Relaxed structures: FeNi2

Films of FeNi2 with (001) faces were cut to different thicknesses. Each has the bulk's composition, and bare surfaces. The in-plane lattice was held at the bulk's, and all atoms relaxed.

The (001) surface of FeNi2 (I4/mmm), 5.3 Å film, spin-polarized, relaxed in PBE:
3
Lattice="2.5154 0 0 0 2.5154 0 0 0 16.525" pbc="T T F"
Ni 0 0 6.554
Fe 1.258 1.258 8.262
Ni 0 0 9.971

The (001) surface of FeNi2 (I4/mmm), 10.6 Å film, spin-polarized, relaxed in PBE:
6
Lattice="2.5154 0 0 0 2.5154 0 0 0 21.8209" pbc="T T F"
Ni 0 0 6.558
Fe 1.258 1.258 8.251
Ni 0 0 10.028
Ni 1.258 1.258 11.793
Fe 0 0 13.57
Ni 1.258 1.258 15.263

The (001) surface of FeNi2 (I4/mmm), 15.9 Å film, spin-polarized, relaxed in PBE:
9
Lattice="2.5154 0 0 0 2.5154 0 0 0 27.1169" pbc="T T F"
Ni 0 0 6.555
Fe 1.258 1.258 8.249
Ni 0 0 10.024
Ni 1.258 1.258 11.794
Fe 0 0 13.558
Ni 1.258 1.258 15.323
Ni 0 0 17.092
Fe 1.258 1.258 18.868
Ni 0 0 20.561

The (001) surface of FeNi2 (I4/mmm), 21.2 Å film, spin-polarized, relaxed in PBE:
12
Lattice="2.5154 0 0 0 2.5154 0 0 0 32.4129" pbc="T T F"
Ni 0 0 6.557
Fe 1.258 1.258 8.25
Ni 0 0 10.025
Ni 1.258 1.258 11.794
Fe 0 0 13.557
Ni 1.258 1.258 15.32
Ni 0 0 17.093
Fe 1.258 1.258 18.855
Ni 0 0 20.619
Ni 1.258 1.258 22.388
Fe 0 0 24.163
Ni 1.258 1.258 25.856
